Relaxed structures: Bi2Te

In Bi2Te, one Bi atom in 24 (site 3 of 4) was replaced by Fe or Sb. All runs used one cell of 36 atoms, in which the atoms and the lattice relaxed.

Bi2Te (P-3m1), relaxed in PBE:
{"group": "P-3m1", "cell": {"a": 4.449, "c": 24.913}, "sites": [["Bi", "2c", 0, 0, 0.1207], ["Bi", "2d", "1/3", "2/3", 0.4653], ["Bi", "2d", "1/3", "2/3", 0.7081], ["Bi", "2d", "1/3", "2/3", 0.9495], ["Te", "2c", 0, 0, 0.3662], ["Te", "2d", "1/3", "2/3", 0.2158]]}

Fe substituting for Bi (site 3 of 4) in Bi2Te (P-3m1), 1 in 24, spin-polarized, relaxed in PBE:
{"group": "P31m", "cell": {"a": 7.84, "c": 23.44}, "sites": [["Bi", "1a", 0, 0, 0.4667], ["Bi", "1a", 0, 0, 0.7185], ["Bi", "2b", "1/3", "2/3", 0.4649], ["Bi", "2b", "1/3", "2/3", 0.7161], ["Bi", "2b", "1/3", "2/3", 0.9456], ["Bi", "3c", 0, 0.321, 0.0325], ["Bi", "3c", 0, 0.3356, 0.5365], ["Bi", "3c", 0, 0.3402, 0.2849], ["Bi", "3c", 0, 0.6703, 0.1127], ["Bi", "3c", 0, 0.7352, 0.8967], ["Fe", "1a", 0, 0, 0.9803], ["Te", "1a", 0, 0, 0.1956], ["Te", "2b", "1/3", "2/3", 0.2018], ["Te", "3c", 0, 0.3343, 0.7975], ["Te", "3c", 0, 0.6669, 0.6413], ["Te", "3c", 0, 0.6677, 0.3587]]}

Sb substituting for Bi (site 3 of 4) in Bi2Te (P-3m1), 1 in 24, relaxed in PBE:
{"group": "P31m", "cell": {"a": 7.7, "c": 24.871}, "sites": [["Bi", "1a", 0, 0, 0.4648], ["Bi", "1a", 0, 0, 0.7094], ["Bi", "2b", "1/3", "2/3", 0.4655], ["Bi", "2b", "1/3", "2/3", 0.7089], ["Bi", "2b", "1/3", "2/3", 0.9506], ["Bi", "3c", 0, 0.3299, 0.049], ["Bi", "3c", 0, 0.3319, 0.2912], ["Bi", "3c", 0, 0.3334, 0.5347], ["Bi", "3c", 0, 0.6624, 0.1196], ["Bi", "3c", 0, 0.6724, 0.8808], ["Sb", "1a", 0, 0, 0.9474], ["Te", "1a", 0, 0, 0.2148], ["Te", "2b", "1/3", "2/3", 0.2148], ["Te", "3c", 0, 0.3336, 0.7856], ["Te", "3c", 0, 0.6664, 0.6349], ["Te", "3c", 0, 0.6667, 0.3656]]}
